Relaxed structures: FeCoNi2B2

A uniaxial stress strained FeCoNi2B2 along [010]. Positive strain is tensile. Indices refer to the conventional cell of the ordered crystal (Fmm2). The atoms and the rest of the lattice relaxed, so that the only stress is the imposed one.

FeCoNi2B2 (Fmm2), -2.4% uniaxial strain along [010], spin-polarized, relaxed in PBEsol (VASP):
{"group": "Fmm2", "cell": {"a": 4.201, "b": 6.869, "c": 7.013}, "sites": [["B", "8b", 0.25, 0.25, 0.2493], ["Co", "4a", 0, 0, 0.6665], ["Fe", "4a", 0, 0, 0.3356], ["Ni", "8c", 0, 0.1692, 0.9996]]}

FeCoNi2B2 (Fmm2), -1.2% uniaxial strain along [010], spin-polarized, relaxed in PBEsol (VASP):
{"group": "Fmm2", "cell": {"a": 4.181, "b": 6.953, "c": 6.991}, "sites": [["B", "8b", 0.25, 0.25, 0.2492], ["Co", "4a", 0, 0, 0.6669], ["Fe", "4a", 0, 0, 0.3356], ["Ni", "8c", 0, 0.1683, 0.9995]]}

FeCoNi2B2 (Fmm2), +1.2% uniaxial strain along [010], spin-polarized, relaxed in PBEsol (VASP):
{"group": "Fmm2", "cell": {"a": 4.14, "b": 7.122, "c": 6.955}, "sites": [["B", "8b", 0.25, 0.25, 0.2511], ["Co", "4a", 0, 0, 0.3321], ["Fe", "4a", 0, 0, 0.6644], ["Ni", "8c", 0, 0.1667, 0.0006]]}

FeCoNi2B2 (Fmm2), +2.4% uniaxial strain along [010], spin-polarized, relaxed in PBEsol (VASP):
{"group": "Fmm2", "cell": {"a": 4.121, "b": 7.207, "c": 6.938}, "sites": [["B", "8b", 0.25, 0.25, 0.2513], ["Co", "4a", 0, 0, 0.3316], ["Fe", "4a", 0, 0, 0.6645], ["Ni", "8c", 0, 0.166, 0.0007]]}

FeCoNi2B2 (Fmm2), +2.4% uniaxial strain along [010], other dimensions held, spin-polarized, relaxed in PBEsol (VASP):
{"group": "Fmm2", "cell": {"a": 4.16, "b": 7.207, "c": 6.972}, "sites": [["B", "8b", 0.25, 0.25, 0.2513], ["Co", "4a", 0, 0, 0.3312], ["Fe", "4a", 0, 0, 0.6649], ["Ni", "8c", 0, 0.1669, 0.0006]]}
